Relaxed structures: ScN

The crystal structure of ScN was changed from rocksalt to zinc blende or NiAs type. The composition was held, and the atoms and the lattice relaxed within each structure's symmetry.

ScN (P63/mmc), unstable to distortion according to a learned potential, relaxed in PBEsol (VASP):
{"group": "P6_3/mmc", "cell": {"a": 3.123, "c": 5.474}, "sites": [["N", "2c", "1/3", "2/3", 0.25], ["Sc", "2a", 0, 0, 0]]}
